Relaxed structures: La3Pd

One point defect at a time was put into La3Pd: Pd vacancy; La vacancy (15-fold site); La vacancy (14-fold site). The perfect cell has 24 atoms. Its lattice was held, and the atoms relaxed.

A neutral Pd vacancy in La3Pd (Cmcm), 24-atom cell, relaxed in r2SCAN:
{"group": "Amm2", "cell": {"a": 10.24, "b": 11.883, "c": 12.416}, "sites": [["La", "2a", 0, 0, 0.413], ["La", "2b", 0.5, 0, 0.2451], ["La", "4c", 0.1876, 0, 0.6985], ["La", "4c", 0.3074, 0, 0.9677], ["La", "4d", 0, 0.1688, 0.9149], ["La", "4e", 0.5, 0.1699, 0.757], ["La", "8f", 0.1938, 0.168, 0.1965], ["La", "8f", 0.3122, 0.1628, 0.4709], ["Pd", "2a", 0, 0, 0.1102], ["Pd", "4d", 0, 0.1672, 0.6112], ["Pd", "4e", 0.5, 0.17, 0.0527]]}

A neutral Pd vacancy in La3Pd (Cmcm), 24-atom cell, relaxed in PBEsol:
{"group": "Amm2", "cell": {"a": 10.089, "b": 11.526, "c": 12.086}, "sites": [["La", "2a", 0, 0, 0.4118], ["La", "2b", 0.5, 0, 0.2463], ["La", "4c", 0.1923, 0, 0.6995], ["La", "4c", 0.3025, 0, 0.9674], ["La", "4d", 0, 0.1692, 0.9144], ["La", "4e", 0.5, 0.1677, 0.7564], ["La", "8f", 0.1987, 0.1677, 0.1968], ["La", "8f", 0.3087, 0.1612, 0.471], ["Pd", "2a", 0, 0, 0.1099], ["Pd", "4d", 0, 0.1666, 0.6101], ["Pd", "4e", 0.5, 0.1694, 0.0534]]}

A neutral La vacancy (15-fold site) in La3Pd (Cmcm), 24-atom cell, relaxed in r2SCAN:
{"group": "Amm2", "cell": {"a": 10.24, "b": 11.883, "c": 12.416}, "sites": [["La", "2a", 0, 0, 0.4079], ["La", "4c", 0.1871, 0, 0.699], ["La", "4c", 0.3169, 0, 0.9684], ["La", "4d", 0, 0.1657, 0.9142], ["La", "4e", 0.5, 0.1616, 0.7539], ["La", "8f", 0.194, 0.1668, 0.1936], ["La", "8f", 0.3076, 0.1612, 0.4723], ["Pd", "2a", 0, 0, 0.1099], ["Pd", "2b", 0.5, 0, 0.5746], ["Pd", "4d", 0, 0.17, 0.6085], ["Pd", "4e", 0.5, 0.1738, 0.0503]]}

A neutral La vacancy (15-fold site) in La3Pd (Cmcm), 24-atom cell, relaxed in PBEsol:
{"group": "Amm2", "cell": {"a": 10.089, "b": 11.526, "c": 12.086}, "sites": [["La", "2a", 0, 0, 0.407], ["La", "4c", 0.1905, 0, 0.6958], ["La", "4c", 0.3106, 0, 0.9666], ["La", "4d", 0, 0.1678, 0.9124], ["La", "4e", 0.5, 0.1644, 0.7553], ["La", "8f", 0.2005, 0.1648, 0.1951], ["La", "8f", 0.3065, 0.1628, 0.4719], ["Pd", "2a", 0, 0, 0.1086], ["Pd", "2b", 0.5, 0, 0.5735], ["Pd", "4d", 0, 0.1716, 0.6075], ["Pd", "4e", 0.5, 0.1675, 0.056]]}

A neutral La vacancy (14-fold site) in La3Pd (Cmcm), 24-atom cell, relaxed in r2SCAN:
23
Lattice="5.9414 -6.2078 0 -5.9414 -6.2078 0 0 0 -10.2402" pbc="T T T"
La 0.099 -7.77 -9.595
La 3.862 -7.77 -9.595
Pd 1.98 -9.178 -7.775
La -0.027 -11.472 -7.653
Pd -1.914 -9.125 -7.737
La -1.954 -5.264 -7.653
Pd -0.067 -2.918 -7.737
La 1.98 -5.25 -7.54
La -3.961 -8.011 -5.901
La 0.035 -8.054 -5.701
La 3.926 -8.054 -5.701
La -3.961 -4.621 -4.59
La 0.005 -4.606 -4.494
La 3.956 -4.606 -4.494
Pd 1.98 -3.355 -2.655
Pd -0.071 -9.56 -2.505
La 1.98 -7.15 -2.462
La -1.973 -7.137 -2.55
Pd -1.91 -3.352 -2.505
La -0.008 -0.93 -2.55
La -3.961 -4.426 -0.758
La 0.097 -4.236 -0.522
La 3.864 -4.236 -0.522

A neutral La vacancy (14-fold site) in La3Pd (Cmcm), 24-atom cell, relaxed in PBEsol:
23
Lattice="5.7628 -6.0428 0 -5.7628 -6.0428 0 0 0 -10.0891" pbc="T T T"
La 0.072 -7.617 -9.523
La 3.77 -7.617 -9.523
La -0.029 -11.187 -7.559
Pd 1.921 -8.889 -7.622
Pd -1.926 -8.805 -7.626
La -1.892 -5.144 -7.559
Pd 0.005 -2.762 -7.626
La 1.921 -5.104 -7.455
La -3.842 -7.757 -5.665
La 0.02 -7.784 -5.611
La 3.822 -7.784 -5.611
La -3.842 -4.47 -4.521
La 0.008 -4.434 -4.497
La 3.834 -4.434 -4.497
Pd 1.921 -3.281 -2.578
Pd -0.016 -9.361 -2.48
La -1.868 -6.96 -2.541
Pd -1.905 -3.319 -2.48
La -0.053 -0.918 -2.541
La 1.921 -6.954 -2.442
La -3.842 -4.435 -0.621
La 0.082 -4.159 -0.473
La 3.759 -4.159 -0.473
